Relaxed structures: GeI2

One point defect at a time was put into a sheet of GeI2: Ge vacancy; I-on-Ge antisite; I vacancy. The perfect cell has 36 atoms. Its lattice was held, and the atoms relaxed.

A sheet of GeI2, relaxed in PBE (GPAW):
36
Lattice="0 14.8948 0 -12.8993 -7.4474 0 0 0 16.5413" pbc="T T F"
I -8.6 -4.965 6.526
I -10.749 -1.241 6.526
I -6.45 -1.241 6.526
I -2.15 -1.241 6.526
I -8.6 2.482 6.526
I -4.3 2.482 6.526
I 0 2.482 6.526
I -10.749 6.206 6.526
I -6.45 6.206 6.526
I -2.15 6.206 6.526
I -4.3 9.93 6.526
I 0 9.93 6.526
Ge -10.749 -3.724 8.271
Ge -6.45 -3.724 8.271
Ge -8.6 0 8.271
Ge -4.3 0 8.271
Ge 0 0 8.271
Ge -10.749 3.724 8.271
Ge -6.45 3.724 8.271
Ge -2.15 3.724 8.271
Ge -8.6 7.447 8.271
Ge -4.3 7.447 8.271
Ge 0 7.447 8.271
Ge -2.15 11.171 8.271
I -10.749 -6.206 10.015
I -8.6 -2.482 10.015
I -4.3 -2.482 10.015
I -10.749 1.241 10.015
I -6.45 1.241 10.015
I -2.15 1.241 10.015
I -8.6 4.965 10.015
I -4.3 4.965 10.015
I 0 4.965 10.015
I -6.45 8.689 10.015
I -2.15 8.689 10.015
I 0 12.412 10.015

A neutral Ge vacancy in a sheet of GeI2, 36-atom cell, relaxed in PBE (GPAW):
35
Lattice="0 14.8948 0 -12.8993 -7.4474 0 0 0 16.5413" pbc="T T F"
I -8.629 -4.982 6.52
I -6.519 -1.262 6.525
I -10.733 -1.171 6.525
I -8.547 2.433 6.525
I -4.27 2.465 6.52
I -6.381 6.185 6.525
I -2.166 6.277 6.525
I -4.353 9.881 6.525
I 0 9.964 6.52
I -2.24 -1.293 6.565
I 0 2.586 6.565
I -10.659 6.154 6.565
Ge -10.805 -3.82 8.271
Ge -6.45 -3.724 8.271
Ge -8.6 0 8.271
Ge -4.188 0 8.271
Ge -2.094 3.627 8.271
Ge -6.45 3.724 8.271
Ge -10.805 3.82 8.271
Ge -8.711 7.447 8.271
Ge -4.3 7.447 8.271
Ge 0 7.447 8.271
Ge -2.094 11.268 8.271
I -10.659 -6.154 9.976
I -4.27 -2.465 10.021
I -8.547 -2.433 10.016
I -10.733 1.171 10.016
I -6.519 1.262 10.016
I -2.24 1.293 9.976
I 0 4.93 10.021
I -8.629 4.982 10.021
I -4.353 5.014 10.016
I -2.166 8.618 10.016
I -6.381 8.71 10.016
I 0 12.308 9.976

A neutral I-on-Ge antisite in a sheet of GeI2, 36-atom cell, spin-polarized, relaxed in PBE (GPAW):
36
Lattice="0 14.8948 0 -12.8993 -7.4474 0 0 0 16.5413" pbc="T T F"
I -2.43 -1.403 6.386
I 0 2.806 6.386
I -10.469 6.044 6.386
I -8.595 -4.962 6.523
I -10.739 -1.215 6.522
I -6.477 -1.245 6.522
I -8.582 2.461 6.522
I -4.304 2.485 6.523
I -6.422 6.202 6.522
I -2.16 6.232 6.522
I -4.317 9.908 6.522
I 0 9.925 6.523
Ge -10.727 -3.685 8.271
Ge -6.45 -3.724 8.271
Ge -8.6 0 8.271
Ge -4.344 0 8.271
I 0 0 8.271
Ge -10.727 3.685 8.271
Ge -6.45 3.724 8.271
Ge -2.172 3.762 8.271
Ge -8.555 7.447 8.271
Ge -4.3 7.447 8.271
Ge 0 7.447 8.271
Ge -2.172 11.133 8.271
I -8.582 -2.461 10.02
I -4.304 -2.485 10.018
I -10.739 1.215 10.02
I -6.477 1.245 10.02
I -8.595 4.962 10.018
I -4.317 4.987 10.02
I 0 4.97 10.018
I -6.422 8.693 10.02
I -2.16 8.663 10.02
I -10.469 -6.044 10.155
I -2.43 1.403 10.155
I 0 12.089 10.155

A neutral I vacancy in a sheet of GeI2, 36-atom cell, spin-polarized, relaxed in PBE (GPAW):
35
Lattice="0 14.8948 0 -12.8993 -7.4474 0 0 0 16.5413" pbc="T T F"
I -12.887 -4.972 6.437
I -8.612 -4.972 6.437
I -10.749 6.22 6.437
I -6.426 -1.222 6.54
I -8.595 2.453 6.54
I -4.328 2.493 6.54
I -2.173 6.225 6.54
I -4.272 9.941 6.54
I -0.005 9.9 6.54
I -10.749 -1.368 6.594
I -2.04 -1.178 6.594
I -6.559 6.269 6.594
Ge -12.703 -7.334 8.197
Ge -10.749 -3.951 8.197
Ge -8.796 7.561 8.197
Ge -6.408 -3.7 8.316
Ge -8.575 -0.061 8.289
Ge -4.259 0.051 8.289
Ge -10.749 3.676 8.316
Ge -6.514 3.733 8.289
Ge -2.191 3.748 8.316
Ge -0.024 7.387 8.289
Ge -4.34 7.499 8.289
Ge -2.085 11.181 8.289
I -12.894 -2.541 9.999
I -8.605 -2.541 9.999
I -4.307 -2.487 10.02
I -10.749 1.25 10.02
I -6.45 1.241 10.02
I -2.097 1.266 9.999
I -12.851 4.999 9.999
I -8.647 4.999 9.999
I -4.292 4.961 10.02
I -6.503 8.713 9.999
I -2.15 8.689 10.02
